Relaxed structures: WMo2

Films of WMo2 with (110) faces were cut to different thicknesses. Each has the bulk's composition, and bare surfaces. The in-plane lattice was held at the bulk's, and all atoms relaxed.

The (110) surface of WMo2 (I4/mmm), 4.4 Å film, relaxed in PBEsol (GPAW):
6
Lattice="4.4352 0 0 -2.2176 4.7098 0 0 0 15.2162" pbc="T T F"
W 2.218 0 6.617
Mo 0 1.574 6.591
Mo 2.218 3.136 6.591
W 0 0 8.599
Mo 2.218 1.574 8.625
Mo 0 3.136 8.625

The (110) surface of WMo2 (I4/mmm), 6.6 Å film, relaxed in PBEsol (GPAW):
9
Lattice="4.4352 0 0 -2.2176 4.7098 0 0 0 17.4324" pbc="T T F"
W 2.218 0 6.601
Mo 0 1.557 6.561
Mo 2.218 3.153 6.561
W 0 0 8.716
Mo 2.218 1.574 8.716
Mo 0 3.136 8.716
W 2.218 0 10.831
Mo 0 1.557 10.871
Mo 2.218 3.153 10.871

The (110) surface of WMo2 (I4/mmm), 8.9 Å film, relaxed in PBEsol (GPAW):
12
Lattice="4.4352 0 0 -2.2176 4.7098 0 0 0 19.6487" pbc="T T F"
W 2.218 0 6.593
Mo 0 1.563 6.565
Mo 2.218 3.146 6.565
W 0 0 8.71
Mo 2.218 1.572 8.71
Mo 0 3.138 8.71
W 2.218 0 10.938
Mo 0 1.572 10.938
Mo 2.218 3.138 10.938
W 0 0 13.056
Mo 2.218 1.563 13.084
Mo 0 3.146 13.084

The (110) surface of WMo2 (I4/mmm), 11.1 Å film, relaxed in PBEsol (GPAW):
15
Lattice="4.4352 0 0 -2.2176 4.7098 0 0 0 21.8649" pbc="T T F"
W 2.218 0 6.605
Mo 0 1.563 6.578
Mo 2.218 3.147 6.578
W 0 0 8.708
Mo 2.218 1.571 8.704
Mo 0 3.139 8.704
W 2.218 0 10.932
Mo 0 1.571 10.932
Mo 2.218 3.139 10.932
W 0 0 13.157
Mo 2.218 1.571 13.161
Mo 0 3.139 13.161
W 2.218 0 15.259
Mo 0 1.563 15.287
Mo 2.218 3.147 15.287
